Relaxed structures: BiPd

The crystal structure of BiPd was changed from Cmc21 to P63/mmc, P21 or CsCl type. The composition was held, and the atoms and the lattice relaxed within each structure's symmetry.

BiPd (Cmc21), relaxed in r2SCAN (VASP):
{"group": "Cmc2_1", "cell": {"a": 8.817, "b": 7.313, "c": 10.684}, "sites": [["Bi", "4a", 0, 0.1222, 0.9942], ["Bi", "4a", 0, 0.3642, 0.4996], ["Bi", "8b", 0.2285, 0.3785, 0.7779], ["Pd", "4a", 0, 0.0875, 0.7219], ["Pd", "4a", 0, 0.3249, 0.2291], ["Pd", "8b", 0.2454, 0.3782, 0.0558]]}

BiPd (Cmc21), relaxed in PBEsol (SIESTA):
{"group": "Cmc2_1", "cell": {"a": 8.79, "b": 7.237, "c": 10.659}, "sites": [["Bi", "4a", 0, 0.1209, 0.9915], ["Bi", "4a", 0, 0.3677, 0.4992], ["Bi", "8b", 0.2284, 0.378, 0.7798], ["Pd", "4a", 0, 0.0875, 0.7199], ["Pd", "4a", 0, 0.3287, 0.2258], ["Pd", "8b", 0.2461, 0.376, 0.058]]}

BiPd (P63/mmc), relaxed in r2SCAN (VASP):
{"group": "P6_3/mmc", "cell": {"a": 4.265, "c": 5.768}, "sites": [["Bi", "2c", "1/3", "2/3", 0.25], ["Pd", "2a", 0, 0, 0]]}

BiPd (P21/c), relaxed in r2SCAN (VASP):
{"group": "P2_1/c", "cell": {"a": 5.648, "b": 10.797, "c": 5.723, "beta": 99.88}, "sites": [["Bi", "4e", 0.1194, 0.1391, 0.9164], ["Bi", "4e", 0.3502, 0.6427, 0.1456], ["Pd", "4e", 0.1719, 0.0909, 0.4382], ["Pd", "4e", 0.3993, 0.5808, 0.6607]]}

BiPd (P21/c), relaxed in PBEsol (SIESTA):
{"group": "P2_1/c", "cell": {"a": 5.648, "b": 10.728, "c": 5.68, "beta": 100.59}, "sites": [["Bi", "4e", 0.115, 0.1393, 0.9076], ["Bi", "4e", 0.3532, 0.6457, 0.1491], ["Pd", "4e", 0.1664, 0.0865, 0.4257], ["Pd", "4e", 0.4047, 0.5801, 0.6633]]}

BiPd (Pm-3m), relaxed in r2SCAN (VASP):
{"group": "Pm-3m", "cell": {"a": 3.489}, "sites": [["Bi", "1a", 0, 0, 0], ["Pd", "1b", 0.5, 0.5, 0.5]]}

BiPd (Pm-3m), relaxed in PBE (VASP):
{"group": "Pm-3m", "cell": {"a": 3.513}, "sites": [["Bi", "1a", 0, 0, 0], ["Pd", "1b", 0.5, 0.5, 0.5]]}

BiPd (Pm-3m), relaxed in PBEsol (SIESTA):
{"group": "Pm-3m", "cell": {"a": 3.468}, "sites": [["Bi", "1a", 0, 0, 0], ["Pd", "1b", 0.5, 0.5, 0.5]]}
